Relaxed structures: HfZr2TiSi8

In HfZr2TiSi8, every Zr atom was replaced by Nb or W. Each began in the structure of HfZr2TiSi8, and the atoms and the lattice relaxed within its symmetry.

HfW2TiSi8 (Amm2), held on the lattice of HfZr2TiSi8, relaxed in PBEsol (GPAW):
{"group": "Amm2", "cell": {"a": 7.267, "b": 3.634, "c": 14.241}, "sites": [["Hf", "2a", 0, 0, 0.8885], ["Si", "2a", 0, 0, 0.2371], ["Si", "2a", 0, 0, 0.5643], ["Si", "2b", 0.5, 0, 0.2539], ["Si", "2b", 0.5, 0, 0.5594], ["Si", "4c", 0.2543, 0, 0.4448], ["Si", "4c", 0.2551, 0, 0.7463], ["Ti", "2b", 0.5, 0, 0.8942], ["W", "4c", 0.2715, 0, 0.1103]]}
